Relaxed structures: Bi2Te2S

Sheets with different numbers of (0001) layers were taken from layered Bi2Te2S, stacked as in the bulk. Each sheet stands free in vacuum, and its atoms and in-plane lattice relaxed.

Bi2Te2S (R-3m), relaxed in PBE+D3(BJ) (GPAW):
{"group": "R-3m", "cell": {"a": 4.242, "c": 29.319}, "sites": [["Bi", "6c", 0, 0, 0.3918], ["S", "3a", 0, 0, 0], ["Te", "6c", 0, 0, 0.2138]]}

A sheet of Bi2Te2S (R-3m), 3 layers, relaxed in PBE+D3(BJ) (GPAW):
15
Lattice="4.2342 0 0 -2.1171 3.6669 0 0 0 39.5549" pbc="T T F"
Te 2.117 1.222 6.467
Bi 0 2.445 8.258
S 0 0 9.984
Bi 2.117 1.222 11.702
Te 0 2.445 13.5
Te 0 0 16.265
Bi 2.117 1.222 18.06
S 0 2.445 19.777
Bi 0 0 21.495
Te 2.117 1.222 23.29
Te 0 2.445 26.054
Bi 0 0 27.853
S 2.117 1.222 29.571
Bi 0 2.445 31.297
Te 0 0 33.088
